Relaxed structures: ScGe

Films of ScGe with (001) faces were cut to different thicknesses. Each has the bulk's composition, and bare surfaces. The in-plane lattice was held at the bulk's, and all atoms relaxed.

ScGe (Pnma), relaxed in r2SCAN+SOC:
{"group": "Pnma", "cell": {"a": 7.482, "b": 3.751, "c": 5.427}, "sites": [["Ge", "4c", 0.0442, 0.25, 0.6508], ["Sc", "4c", 0.1807, 0.25, 0.122]]}

The (001) surface of ScGe (Pnma), 5.4 Å film, relaxed in r2SCAN:
8
Lattice="7.4832 0 0 0 3.7506 0 0 0 17.3251" pbc="T T F"
Ge 3.55 2.813 6.532
Sc 1.525 0.938 6.758
Sc 5.986 2.813 7.916
Ge 3.905 0.938 8.301
Ge 0.164 0.938 9.024
Sc 2.244 2.813 9.409
Sc 5.267 0.938 10.567
Ge 7.291 2.813 10.794

The (001) surface of ScGe (Pnma), 5.4 Å film, relaxed in PBEsol:
8
Lattice="7.4062 0 0 0 3.7258 0 0 0 17.3251" pbc="T T F"
Ge 3.508 2.794 6.521
Sc 1.49 0.931 6.765
Sc 5.939 2.794 7.93
Ge 3.876 0.931 8.285
Ge 0.173 0.931 9.041
Sc 2.236 2.794 9.395
Sc 5.193 0.931 10.56
Ge 7.211 2.794 10.804

The (001) surface of ScGe (Pnma), 5.4 Å film, relaxed in r2SCAN+SOC:
8
Lattice="7.4836 0 0 0 3.7504 0 0 0 17.3251" pbc="T T F"
Ge 3.549 2.813 6.531
Sc 1.523 0.938 6.759
Sc 5.989 2.813 7.914
Ge 3.907 0.938 8.297
Ge 0.165 0.938 9.028
Sc 2.247 2.813 9.411
Sc 5.265 0.938 10.567
Ge 7.291 2.813 10.794

The (001) surface of ScGe (Pnma), 8.1 Å film, relaxed in r2SCAN:
12
Lattice="7.4832 0 0 0 3.7506 0 0 0 20.0152" pbc="T T F"
Ge 3.601 2.813 6.465
Sc 1.532 0.938 6.745
Sc 6.107 2.813 7.928
Ge 4.023 0.938 8.134
Ge 0.305 0.938 9.161
Sc 2.375 2.813 9.388
Sc 5.108 0.938 10.627
Ge 7.178 2.813 10.854
Ge 3.46 2.813 11.881
Sc 1.376 0.938 12.087
Sc 5.951 2.813 13.27
Ge 3.882 0.938 13.551

The (001) surface of ScGe (Pnma), 8.1 Å film, relaxed in PBEsol:
12
Lattice="7.4062 0 0 0 3.7258 0 0 0 20.0152" pbc="T T F"
Ge 3.558 2.794 6.474
Sc 1.502 0.931 6.766
Sc 6.043 2.794 7.967
Ge 3.981 0.931 8.156
Ge 0.305 0.931 9.165
Sc 2.347 2.794 9.382
Sc 5.059 0.931 10.633
Ge 7.101 2.794 10.851
Ge 3.425 2.794 11.86
Sc 1.364 0.931 12.048
Sc 5.904 2.794 13.249
Ge 3.848 0.931 13.541

The (001) surface of ScGe (Pnma), 8.1 Å film, relaxed in r2SCAN+SOC:
12
Lattice="7.4836 0 0 0 3.7504 0 0 0 20.0152" pbc="T T F"
Ge 3.6 2.813 6.464
Sc 1.53 0.938 6.746
Sc 6.108 2.813 7.929
Ge 4.023 0.938 8.133
Ge 0.305 0.938 9.162
Sc 2.375 2.813 9.387
Sc 5.109 0.938 10.628
Ge 7.179 2.813 10.853
Ge 3.46 2.813 11.882
Sc 1.375 0.938 12.087
Sc 5.953 2.813 13.269
Ge 3.883 0.938 13.551

The (001) surface of ScGe (Pnma), 10.8 Å film, relaxed in r2SCAN:
16
Lattice="7.4832 0 0 0 3.7506 0 0 0 22.7052" pbc="T T F"
Ge 3.579 2.813 6.457
Sc 1.516 0.938 6.72
Sc 6.06 2.813 7.926
Ge 3.987 0.938 8.145
Ge 0.266 0.938 9.107
Sc 2.345 2.813 9.373
Sc 5.058 0.938 10.636
Ge 7.123 2.813 10.773
Ge 3.381 2.813 11.932
Sc 1.316 0.938 12.069
Sc 6.086 2.813 13.332
Ge 4.007 0.938 13.598
Ge 0.245 0.938 14.56
Sc 2.318 2.813 14.78
Sc 5.257 0.938 15.986
Ge 7.321 2.813 16.248

The (001) surface of ScGe (Pnma), 10.8 Å film, relaxed in PBEsol:
16
Lattice="7.4062 0 0 0 3.7258 0 0 0 22.7052" pbc="T T F"
Ge 3.538 2.794 6.476
Sc 1.485 0.931 6.757
Sc 6 2.794 7.967
Ge 3.949 0.931 8.173
Ge 0.265 0.931 9.135
Sc 2.319 2.794 9.375
Sc 5.015 0.931 10.648
Ge 7.054 2.794 10.797
Ge 3.351 2.794 11.909
Sc 1.312 0.931 12.057
Sc 6.022 2.794 13.33
Ge 3.968 0.931 13.57
Ge 0.246 0.931 14.532
Sc 2.297 2.794 14.738
Sc 5.188 0.931 15.948
Ge 7.241 2.794 16.229

The (001) surface of ScGe (Pnma), 10.8 Å film, relaxed in r2SCAN+SOC:
16
Lattice="7.4836 0 0 0 3.7504 0 0 0 22.7052" pbc="T T F"
Ge 3.579 2.813 6.458
Sc 1.515 0.938 6.721
Sc 6.062 2.813 7.926
Ge 3.988 0.938 8.144
Ge 0.266 0.938 9.108
Sc 2.345 2.813 9.372
Sc 5.058 0.938 10.637
Ge 7.123 2.813 10.774
Ge 3.381 2.813 11.932
Sc 1.316 0.938 12.068
Sc 6.086 2.813 13.333
Ge 4.008 0.938 13.597
Ge 0.246 0.938 14.561
Sc 2.32 2.813 14.779
Sc 5.257 0.938 15.984
Ge 7.321 2.813 16.248
